Relaxed structures: MgTiGeO5

In MgTiGeO5, one Mg atom in 6 (site 2 of 2) was replaced by Cu, Ag or Au. All runs used one cell of 48 atoms, in which the atoms and the lattice relaxed.

Cu substituting for Mg (site 2 of 2) in MgTiGeO5 (Amm2), 1 in 6, spin-polarized, relaxed in PBEsol:
{"group": "Amm2", "cell": {"a": 9.847, "b": 11.083, "c": 9.729}, "sites": [["Cu", "2a", 0, 0, 0.8215], ["Ge", "4c", 0.3178, 0, 0.8649], ["Ge", "8f", 0.3185, 0.1671, 0.3673], ["Mg", "2b", 0.5, 0, 0.1914], ["Mg", "4d", 0, 0.1651, 0.3069], ["Mg", "4e", 0.5, 0.1667, 0.6914], ["O", "2a", 0, 0, 0.2067], ["O", "2b", 0.5, 0, 0.783], ["O", "4c", 0.1406, 0, 0.951], ["O", "4c", 0.1923, 0, 0.6957], ["O", "4c", 0.3135, 0, 0.3144], ["O", "4c", 0.3631, 0, 0.0436], ["O", "4d", 0, 0.1768, 0.6999], ["O", "4e", 0.5, 0.1671, 0.2841], ["O", "8f", 0.1419, 0.1669, 0.45], ["O", "8f", 0.2042, 0.1659, 0.1945], ["O", "8f", 0.3122, 0.1655, 0.8134], ["O", "8f", 0.3638, 0.1658, 0.5457], ["Ti", "4c", 0.1903, 0, 0.1369], ["Ti", "8f", 0.1861, 0.1671, 0.634]]}

Ag substituting for Mg (site 2 of 2) in MgTiGeO5 (Amm2), 1 in 6, spin-polarized, relaxed in PBEsol:
{"group": "Amm2", "cell": {"a": 9.97, "b": 10.977, "c": 9.856}, "sites": [["Ag", "2a", 0, 0, 0.821], ["Ge", "4c", 0.3274, 0, 0.879], ["Ge", "8f", 0.3188, 0.1705, 0.3676], ["Mg", "2b", 0.5, 0, 0.2027], ["Mg", "4d", 0, 0.1631, 0.3098], ["Mg", "4e", 0.5, 0.1647, 0.687], ["O", "2a", 0, 0, 0.2071], ["O", "2b", 0.5, 0, 0.7915], ["O", "4c", 0.1528, 0, 0.9586], ["O", "4c", 0.1687, 0, 0.6762], ["O", "4c", 0.3172, 0, 0.3189], ["O", "4c", 0.369, 0, 0.0536], ["O", "4d", 0, 0.1967, 0.6811], ["O", "4e", 0.5, 0.1729, 0.2883], ["O", "8f", 0.1441, 0.173, 0.4462], ["O", "8f", 0.2133, 0.1659, 0.1985], ["O", "8f", 0.3096, 0.157, 0.8099], ["O", "8f", 0.3624, 0.1675, 0.5447], ["Ti", "4c", 0.1941, 0, 0.1437], ["Ti", "8f", 0.1838, 0.1669, 0.6296]]}

Au substituting for Mg (site 2 of 2) in MgTiGeO5 (Amm2), 1 in 6, spin-polarized, relaxed in PBEsol:
{"group": "Amm2", "cell": {"a": 9.991, "b": 10.95, "c": 9.882}, "sites": [["Au", "2a", 0, 0, 0.8251], ["Ge", "4c", 0.329, 0, 0.8812], ["Ge", "8f", 0.319, 0.1706, 0.3677], ["Mg", "2b", 0.5, 0, 0.2034], ["Mg", "4d", 0, 0.1632, 0.3107], ["Mg", "4e", 0.5, 0.1641, 0.6863], ["O", "2a", 0, 0, 0.2084], ["O", "2b", 0.5, 0, 0.7933], ["O", "4c", 0.153, 0, 0.9603], ["O", "4c", 0.1588, 0, 0.6765], ["O", "4c", 0.3184, 0, 0.3191], ["O", "4c", 0.3693, 0, 0.0549], ["O", "4d", 0, 0.2042, 0.6721], ["O", "4e", 0.5, 0.1744, 0.2892], ["O", "8f", 0.145, 0.1732, 0.4451], ["O", "8f", 0.2154, 0.1663, 0.1988], ["O", "8f", 0.3084, 0.1552, 0.8093], ["O", "8f", 0.3618, 0.1664, 0.5448], ["Ti", "4c", 0.1939, 0, 0.145], ["Ti", "8f", 0.1828, 0.1676, 0.629]]}
